Crystal record: ZrCr6Si6 (P6/mmm)

The starting structure is that of HfFe6Ge6 (P6/mmm), with Fe replaced by Cr, Hf replaced by Zr, and Ge replaced by Si.

VASP relaxed the atoms and the lattice in PBE, with PBE PAW potentials (Si, Cr_pv, Zr_sv), a 520 eV cutoff, Gaussian smearing of 0.1 eV and 6×6×3 k-points along the computed cell's own vectors. The spins are collinear and spin–orbit coupling is left out, so no moment has an orbital part. An atom's moment is the part within a sphere round it, so the atoms' moments needn't add up to the cell's.

Computing times, on virtual CPUs of a shared Intel Xeon server
Method | k-points | Work | Runs | Total CPU time
PBE (VASP) | 6×6×3 | 1 cell of 13 atoms, relaxed | 5 | 2 h
A total includes any relaxation, mostly from another method's geometry, and further runs for band edges, spin states, other properties or references, whose cells and meshes can differ.

The PBE formation energy is against the pure elements, each relaxed by the same method, and has no fitted corrections. In a test on known compounds, such values lay typically 0.05 eV per atom from measured enthalpies, and over 0.18 in one case of ten. It doesn't show whether the crystal is stable against other compounds.

Property | Method and value
Net spin moment of the 13-atom cell | PBE gives 0.00 μB
Formation energy | PBE gives −0.396 eV/atom
Volume | PBE gives 13.06 Å³ per atom

In PBE the state given has no atom with a moment of 0.1 μB or more, and no gap or one of under 0.1 eV. Its spins started with sizes of 3 μB on Cr. The crystal was first relaxed from a start with parallel spins, and two other patterns of signs were then tried at that geometry. Both ended with much the same moments as the first. An order that wasn't tried may lie lower. The relaxation kept the symmetry of the atoms and their starting spins. Any distortions of under 0.02 Å were then averaged out.

The crystal is hexagonal, P6/mmm (No. 191), with a = 4.930 Å, c = 8.062 Å. These and the sites are of the conventional cell, and the computed one has 13 atoms.

Element | Site | Position | Spin moment in PBE (μB)
Si | 2e | 0, 0, 0.3501 | 0.00
Si | 2c | 1/3, 2/3, 0 | 0.00
Si | 2d | 1/3, 2/3, 1/2 | 0.00
Cr | 6i | 0, 1/2, 0.2493 | 0.00
Zr | 1a | 0, 0, 0 | 0.00